Relaxed structures: Sn3Si3C2Ge4

The amount of As in Sn3Si3C2Ge4 was varied, by putting it in place of one Ge atom (site 4 of 4) in cells of 24 and 12 atoms. In each cell the atoms and the lattice relaxed.

Sn3Si3C2Ge4 (Pmm2), relaxed in PBEsol (VASP):
{"group": "Pmm2", "cell": {"a": 3.78, "b": 3.894, "c": 16.168}, "sites": [["C", "1b", 0, 0.5, 0.4677], ["C", "1c", 0.5, 0, 0.5564], ["Ge", "1b", 0, 0.5, 0.0787], ["Ge", "1b", 0, 0.5, 0.6959], ["Ge", "1c", 0.5, 0, 0.2881], ["Ge", "1c", 0.5, 0, 0.9066], ["Si", "1a", 0, 0, 0.6105], ["Si", "1a", 0, 0, 0.9943], ["Si", "1d", 0.5, 0.5, 0.5132], ["Sn", "1a", 0, 0, 0.3978], ["Sn", "1d", 0.5, 0.5, 0.1875], ["Sn", "1d", 0.5, 0.5, 0.8033]]}

Sn3Si3C2Ge4 (Pmm2), relaxed in PBE (GPAW):
{"group": "Pmm2", "cell": {"a": 3.818, "b": 3.929, "c": 16.494}, "sites": [["C", "1b", 0, 0.5, 0.4662], ["C", "1c", 0.5, 0, 0.5579], ["Ge", "1b", 0, 0.5, 0.0785], ["Ge", "1b", 0, 0.5, 0.6973], ["Ge", "1c", 0.5, 0, 0.2871], ["Ge", "1c", 0.5, 0, 0.9067], ["Si", "1a", 0, 0, 0.6124], ["Si", "1a", 0, 0, 0.9941], ["Si", "1d", 0.5, 0.5, 0.513], ["Sn", "1a", 0, 0, 0.3963], ["Sn", "1d", 0.5, 0.5, 0.1867], ["Sn", "1d", 0.5, 0.5, 0.8038]]}

Sn3Si3C2Ge4 (Pmm2), relaxed in LAK (VASP):
{"group": "Pmm2", "cell": {"a": 3.841, "b": 3.923, "c": 16.694}, "sites": [["C", "1b", 0, 0.5, 0.4614], ["C", "1c", 0.5, 0, 0.5609], ["Ge", "1b", 0, 0.5, 0.0775], ["Ge", "1b", 0, 0.5, 0.7026], ["Ge", "1c", 0.5, 0, 0.2838], ["Ge", "1c", 0.5, 0, 0.9087], ["Si", "1a", 0, 0, 0.6193], ["Si", "1a", 0, 0, 0.9943], ["Si", "1d", 0.5, 0.5, 0.5114], ["Sn", "1a", 0, 0, 0.3897], ["Sn", "1d", 0.5, 0.5, 0.184], ["Sn", "1d", 0.5, 0.5, 0.8064]]}

Sn3Si3C2Ge4 (Pmm2), relaxed in PBE+D3(BJ) (CP2K):
{"group": "Pmm2", "cell": {"a": 3.79, "b": 3.906, "c": 16.313}, "sites": [["C", "1b", 0, 0.5, 0.4674], ["C", "1c", 0.5, 0, 0.5582], ["Ge", "1b", 0, 0.5, 0.0778], ["Ge", "1b", 0, 0.5, 0.697], ["Ge", "1c", 0.5, 0, 0.2867], ["Ge", "1c", 0.5, 0, 0.9068], ["Si", "1a", 0, 0, 0.6127], ["Si", "1a", 0, 0, 0.994], ["Si", "1d", 0.5, 0.5, 0.5136], ["Sn", "1a", 0, 0, 0.3956], ["Sn", "1d", 0.5, 0.5, 0.1863], ["Sn", "1d", 0.5, 0.5, 0.8039]]}

As substituting for Ge (site 4 of 4) in Sn3Si3C2Ge4 (Pmm2), 12.5% As, relaxed in r2SCAN (VASP):
24
Lattice="-3.8679 0 -3.8482 3.8679 0 -3.8482 0 -16.2291 3.8482" pbc="T T T"
Ge 0 -4.669 -5.772
Si 0 -16.171 -3.834
Si 0 -9.947 -3.844
C -1.934 -7.544 -3.848
C 1.934 -7.544 -3.848
Sn 0 -6.364 -3.846
Ge -1.934 -1.307 -3.848
Ge 1.934 -1.307 -3.848
Ge 0 -14.75 -1.924
Sn -1.889 -13.004 -1.924
Sn 1.889 -13.004 -1.924
C 0 -9.077 -1.924
Si -1.934 -8.309 -1.924
Si 1.934 -8.309 -1.924
Ge 0 -4.659 -1.924
Sn -1.942 -3.016 -1.924
Sn 1.942 -3.016 -1.924
Si 0 -16.171 -0.014
Ge -1.934 -11.338 0
Ge 1.934 -11.338 0
Si 0 -9.947 -0.004
Sn 0 -6.364 -0.003
As 0 -14.741 1.924
C 0 -9.084 1.924

As substituting for Ge (site 4 of 4) in Sn3Si3C2Ge4 (Pmm2), 12.5% As, relaxed in PBEsol (VASP):
24
Lattice="-3.8791 0 -3.841 3.8791 0 -3.841 0 -16.0321 3.841" pbc="T T T"
Ge 0 -4.667 -5.761
Si 0 -15.965 -3.831
Si 0 -9.73 -3.837
C -1.94 -7.532 -3.841
C 1.94 -7.532 -3.841
Sn 0 -6.393 -3.837
Ge -1.94 -1.299 -3.841
Ge 1.94 -1.299 -3.841
Ge 0 -14.544 -1.921
Sn -1.89 -12.798 -1.92
Sn 1.89 -12.798 -1.92
C 0 -8.918 -1.921
Si -1.94 -8.237 -1.92
Si 1.94 -8.237 -1.92
Ge 0 -4.651 -1.92
Sn -1.949 -3.018 -1.92
Sn 1.949 -3.018 -1.92
Si 0 -15.965 -0.01
Ge -1.94 -11.123 0
Ge 1.94 -11.123 0
Si 0 -9.73 -0.004
Sn 0 -6.393 -0.004
As 0 -14.524 1.92
C 0 -8.924 1.92

As substituting for Ge (site 4 of 4) in Sn3Si3C2Ge4 (Pmm2), 12.5% As, relaxed in PBE+D3(BJ) (CP2K):
24
Lattice="-3.8912 0 -3.863 3.8912 0 -3.863 0 -16.1251 3.863" pbc="T T T"
Ge 0 -4.683 -5.794
Si 0 -16.051 -3.856
Si 0 -9.81 -3.857
C -1.946 -7.578 -3.863
C 1.946 -7.578 -3.863
Sn 0 -6.397 -3.856
Ge -1.946 -1.297 -3.863
Ge 1.946 -1.297 -3.863
Ge 0 -14.634 -1.931
Sn -1.897 -12.877 -1.931
Sn 1.897 -12.877 -1.931
C 0 -8.992 -1.931
Si -1.947 -8.291 -1.931
Si 1.947 -8.291 -1.931
Ge 0 -4.66 -1.931
Sn -1.959 -3.019 -1.931
Sn 1.959 -3.019 -1.931
Si 0 -16.051 -0.007
Ge -1.946 -11.202 0
Ge 1.946 -11.202 0
Si 0 -9.81 -0.006
Sn 0 -6.397 -0.007
As 0 -14.618 1.931
C 0 -8.996 1.931

As substituting for Ge (site 4 of 4) in Sn3Si3C2Ge4 (Pmm2), 25% As, relaxed in r2SCAN (VASP):
12
Lattice="0 0 3.8689 -3.846 0 0 0 -16.3017 0" pbc="T T T"
Si 0 -16.288 0
Ge -1.923 -11.355 0
Si 0 -9.948 0
C -1.923 -7.591 0
Sn 0 -6.401 0
Ge -1.923 -1.338 0
As 0 -14.833 1.934
Sn -1.923 -13.004 1.934
C 0 -9.107 1.934
Si -1.923 -8.34 1.934
Ge 0 -4.71 1.934
Sn -1.923 -3.047 1.934

As substituting for Ge (site 4 of 4) in Sn3Si3C2Ge4 (Pmm2), 25% As, relaxed in PBEsol (VASP):
12
Lattice="0 0 3.8641 -3.8465 0 0 0 -16.1506 0" pbc="T T T"
Si 0 -16.128 0
Ge -1.923 -11.194 0
Si 0 -9.787 0
C -1.923 -7.589 0
Sn 0 -6.407 0
Ge -1.923 -1.332 0
As 0 -14.672 1.932
Sn -1.923 -12.85 1.932
C 0 -8.987 1.932
Si -1.923 -8.286 1.932
Ge 0 -4.706 1.932
Sn -1.923 -3.041 1.932

As substituting for Ge (site 4 of 4) in Sn3Si3C2Ge4 (Pmm2), 25% As, relaxed in PBE (GPAW):
12
Lattice="0 0 3.8661 -3.9001 0 0 0 -16.565 0" pbc="T T T"
Si 0 -16.544 0
Ge -1.95 -11.487 0
Si 0 -10.065 0
C -1.95 -7.751 0
Sn 0 -6.584 0
Ge -1.95 -1.358 0
As 0 -15.044 1.933
Sn -1.95 -13.188 1.933
C 0 -9.227 1.933
Si -1.95 -8.499 1.933
Ge 0 -4.804 1.933
Sn -1.95 -3.122 1.933

As substituting for Ge (site 4 of 4) in Sn3Si3C2Ge4 (Pmm2), 25% As, relaxed in LAK (VASP):
12
Lattice="0 0 3.9106 -3.8852 0 0 0 -16.694 0" pbc="T T T"
Si 0 -16.671 0
Ge -1.943 -11.661 0
Si 0 -10.236 0
C -1.943 -7.729 0
Sn 0 -6.522 0
Ge -1.943 -1.357 0
As 0 -15.209 1.955
Sn -1.943 -13.346 1.955
C 0 -9.349 1.955
Si -1.943 -8.532 1.955
Ge 0 -4.799 1.955
Sn -1.943 -3.101 1.955

As substituting for Ge (site 4 of 4) in Sn3Si3C2Ge4 (Pmm2), 25% As, relaxed in PBE+D3(BJ) (CP2K):
12
Lattice="0 0 3.8894 -3.8612 0 0 0 -16.219 0" pbc="T T T"
Si 0 -16.183 0
Ge -1.931 -11.255 0
Si 0 -9.848 0
C -1.931 -7.624 0
Sn 0 -6.41 0
Ge -1.931 -1.327 0
As 0 -14.742 1.945
Sn -1.931 -12.909 1.945
C 0 -9.044 1.945
Si -1.931 -8.327 1.945
Ge 0 -4.715 1.945
Sn -1.931 -3.039 1.945
